Crystal record: MgGe2ZnO4 (Cmmm)

This crystal was derived from Mg3ZnO4 (Cmmm; itself made from MgO by substitution) by replacing 66.7% of the Mg by Ge in an ordered pattern.

GPAW relaxed the cell in PBE, with GPAW's PBE PAW data sets, plane waves to 800 eV, Gaussian smearing of 0.1 eV. A copy was also relaxed with the machine-learned potential MACE-MPA-0.

Computing times, on virtual CPUs of a shared server
Method | k-points | One run
PBE (GPAW) | 7×7×12 | 4.4 min on 4 CPUs
MACE-MPA-0 | n/a | under 1 s on 1 CPU
One run is the wall time to compute the 8-atom cell from scratch, at fixed geometry with those k-points, plus any analysis of its bands, orbitals and charges, which differs between methods.

A machine-learned potential finds that this structure, once disturbed, distorts and gains at least 246 meV per atom.

The crystal is orthorhombic (Cmmm). Its primitive cell in extended XYZ format, in Å:
8
Lattice="4.7331 0 -3.1757 -4.7331 0 -3.1757 0 3.1827 0" pbc="T T T"
O 2.1 0 -3.176
O 0 1.591 -1.489
O 0 1.591 -4.863
O -2.1 0 -3.176
Ge 2.367 1.591 -1.588
Ge -2.367 1.591 -1.588
Mg 0 0 -3.176
Zn 0 0 0

Mg has 6 O at 2.10 to 2.32 Å; Zn has 4 O at 2.18 Å; Ge has 6 O at 2.26 to 2.37 Å.

At 0 K, MACE-MPA-0 finds it unstable, with imaginary vibration at the zone centre (down to 282i cm⁻¹).

Property | Method and value
Formation energy (eV/atom) | PBE gives −1.207, MACE-MPA-0 gives −1.338
Volume per atom (Å³) | PBE gives 11.96, MACE-MPA-0 gives 12.39

It has no band gap in PBE.